Ge2Cd2S3Te (Cm)

Ge2Cd2S3Te was modelled from Pb2Sn2S3Te (Cm; itself made from PbS by substitution) by replacing Pb by Ge, then replacing Sn by Cd.

Method
Structure relaxed by PBEsol in the program GPAW. Also run on that structure: the hybrid HSE06 (VASP) and r2SCAN (VASP). Relaxed separately: the machine-learned potential PET-MAD-S 1.6.

Computing times, on virtual CPUs of a shared Intel Xeon server
Method | k-points | One run
PBEsol (GPAW) | 7×7×4 | 4.2 min on 2 CPUs
r2SCAN (VASP) | 7×7×4 | not given
HSE06 (VASP) | 4×4×2 | not given
PET-MAD-S 1.6 | n/a | under 1 s on 1 CPU
One run is the wall time to compute the 8-atom cell from scratch, at fixed geometry with those k-points, plus any analysis of its bands, orbitals and charges, which differs between methods.

Spin-orbit coupling is left out of the properties listed below, though the crystal holds Te. The formation energy's elemental references include the S8 molecule.

Properties
Property | PBEsol | HSE06 | PET-MAD-S 1.6 | r2SCAN
Band gap (eV) | 0.05 | 0.56 | n/a | 0.25
Formation energy (eV/atom) | −0.342 | n/a | −0.393 | n/a
Volume per atom (Å³) | 21.62 | n/a | 23.07 | n/a

Stability
At 0 K, PET-MAD-S 1.6 finds it unstable, with imaginary vibration in a supercell of 64 atoms (down to 25i cm⁻¹).

Structure
The crystal is monoclinic (Cm). Its primitive cell in extended XYZ format, in Å:
8
Lattice="6.5022 -1.9635 0.1445 6.5022 1.9635 0.1445 -1.0393 0 6.7493" pbc="T T T"
S 1.095 0 2.348
S 10.591 0 4.265
S 4.619 0 1.096
Cd 6.043 0 3.398
Cd 2.813 0 5.306
Te 7.163 0 5.977
Ge -0.006 0 0.231
Ge 9.56 0 2.013